Relaxed structures: In4AlBN6

In In4AlBN6, every N atom was replaced by P or As. Each began in the structure of In4AlBN6, and the atoms and the lattice relaxed within its symmetry.

In4AlBN6 (P3m1), unstable to distortion according to a learned potential, relaxed in PBEsol (Quantum ESPRESSO):
{"group": "P3m1", "cell": {"a": 3.352, "c": 16.084}, "sites": [["Al", "1c", "2/3", "1/3", 0.6413], ["B", "1a", 0, 0, 0.5244], ["In", "1a", 0, 0, 0.177], ["In", "1a", 0, 0, 0.809], ["In", "1c", "2/3", "1/3", 0.3611], ["In", "1c", "2/3", "1/3", 0.993], ["N", "1a", 0, 0, 0.3096], ["N", "1a", 0, 0, 0.6142], ["N", "1a", 0, 0, 0.9416], ["N", "1c", "2/3", "1/3", 0.1256], ["N", "1c", "2/3", "1/3", 0.4956], ["N", "1c", "2/3", "1/3", 0.7576]]}
